Computed properties of Y2ErAuZn2 (P-3m1)

Y2ErAuZn2 was derived from Y3AuZn2 (P-3m1) by replacing 33.3% of the Y by Tb in an ordered pattern, then replacing Tb by Er.

We optimised the atoms and lattice with plane-wave PBEsol in our DFT code, keeping the symmetry. For comparison we relaxed it with the hybrid HSE06 (our DFT code) and the machine-learned potential PET-OMat-S.

Computing times, on virtual CPUs of a shared AMD EPYC server
Method | k-points | One run
PBEsol (our DFT code) | 9×9×6 | 1.7 min on 2 CPUs
r2SCAN (VASP) | 9×9×6 | not given
HSE06 (our DFT code) | 7×7×5 | 2.1 min on 16 CPUs
HSE12 (our DFT code) | 7×7×5 | 2 min on 16 CPUs
PET-OMat-S | n/a | under 1 s on 1 CPU
One run is the wall time to compute the 6-atom cell from scratch, at fixed geometry with those k-points, plus any analysis of its bands, orbitals and charges, which differs between methods.

PBEsol: Without U the 4f levels lie too near the Fermi level. HSE06: An open 4f shell can settle in one of several states, which need not be the lowest. HSE06 tends to make a metal's bands too wide and its moments too large, so a GGA is often nearer to measurement. The density of states is a broadened average over interpolated bands, and can be 20% or more from the value at the Fermi level itself. Bulk Y2ErAuZn2 was computed with parallel spins. At its relaxed geometry under PBEsol, the lower of two antiparallel starts ends within 15 meV per magnetic atom, so the true order is left open.

{"space_group": "P-3m1 (No. 164)", "abc_angstrom": [4.981, 4.981, 6.117], "angles": [90, 90, 120], "sites": [["Zn", "2d", 0.6667, 0.3333, 0.1541], ["Er", "1a", 0, 0, 0], ["Y", "2d", 0.3333, 0.6667, 0.3309], ["Au", "1b", 0, 0, 0.5]]}

At 0 K, PET-OMat-S finds no imaginary vibration in a supercell of 48 atoms.

Property | PBEsol | HSE06 | PET-OMat-S
Formation energy (eV/atom) | −0.552 | n/a | −0.546
Spin moment per atom (μB) | 0.40 | 0.53 | n/a
Volume per atom (Å³) | 21.91 | n/a | 22.78
Bulk modulus (GPa) | n/a | n/a | 68
Density of states at E_F (states/eV per atom) | 1.49 | 0.59 | n/a

It has no band gap in PBEsol, and the states at the Fermi level are mainly Er f. It has none in HSE06 or HSE12 either. All-electron PBEsol in the program FLEUR has no result, as it didn't converge within the allowed steps.